Relaxed structures: Pb3S2Te

In Pb3S2Te, every Pb atom was replaced by Sr or Ba. Each began in the structure of Pb3S2Te, and the atoms and the lattice relaxed within its symmetry.

Pb3S2Te (P-3m1), relaxed in PBEsol (our DFT code):
{"group": "P-3m1", "cell": {"a": 4.299, "c": 10.532}, "sites": [["Pb", "1a", 0, 0, 0], ["Pb", "2d", "1/3", "2/3", 0.3103], ["S", "2d", "1/3", "2/3", 0.8441], ["Te", "1b", 0, 0, 0.5]]}

Pb3S2Te (P-3m1), relaxed in AM05 (VASP):
{"group": "P-3m1", "cell": {"a": 4.311, "c": 10.571}, "sites": [["Pb", "1a", 0, 0, 0], ["Pb", "2d", "1/3", "2/3", 0.3108], ["S", "2d", "1/3", "2/3", 0.8439], ["Te", "1b", 0, 0, 0.5]]}

Sr3S2Te (P-3m1), relaxed in PBEsol (our DFT code):
{"group": "P-3m1", "cell": {"a": 4.357, "c": 10.763}, "sites": [["S", "2d", "1/3", "2/3", 0.844], ["Sr", "1a", 0, 0, 0], ["Sr", "2d", "1/3", "2/3", 0.3115], ["Te", "1b", 0, 0, 0.5]]}

Ba3S2Te (P-3m1), relaxed in PBEsol (our DFT code):
{"group": "P-3m1", "cell": {"a": 4.605, "c": 11.367}, "sites": [["Ba", "1a", 0, 0, 0], ["Ba", "2d", "1/3", "2/3", 0.3123], ["S", "2d", "1/3", "2/3", 0.8436], ["Te", "1b", 0, 0, 0.5]]}

Ba3S2Te (P-3m1), relaxed in AM05 (VASP):
{"group": "P-3m1", "cell": {"a": 4.628, "c": 11.429}, "sites": [["Ba", "1a", 0, 0, 0], ["Ba", "2d", "1/3", "2/3", 0.3127], ["S", "2d", "1/3", "2/3", 0.8434], ["Te", "1b", 0, 0, 0.5]]}

Ba3S2Te (P-3m1), held on the lattice of Pb3S2Te, relaxed in PBEsol (our DFT code):
{"group": "P-3m1", "cell": {"a": 4.299, "c": 10.532}, "sites": [["Ba", "1a", 0, 0, 0], ["Ba", "2d", "1/3", "2/3", 0.3101], ["S", "2d", "1/3", "2/3", 0.8444], ["Te", "1b", 0, 0, 0.5]]}

Ba3S2Te (P-3m1), held on the lattice of Pb3S2Te, relaxed in r2SCAN (our DFT code):
{"group": "P-3m1", "cell": {"a": 4.356, "c": 10.658}, "sites": [["Ba", "1a", 0, 0, 0], ["Ba", "2d", "1/3", "2/3", 0.3102], ["S", "2d", "1/3", "2/3", 0.8445], ["Te", "1b", 0, 0, 0.5]]}
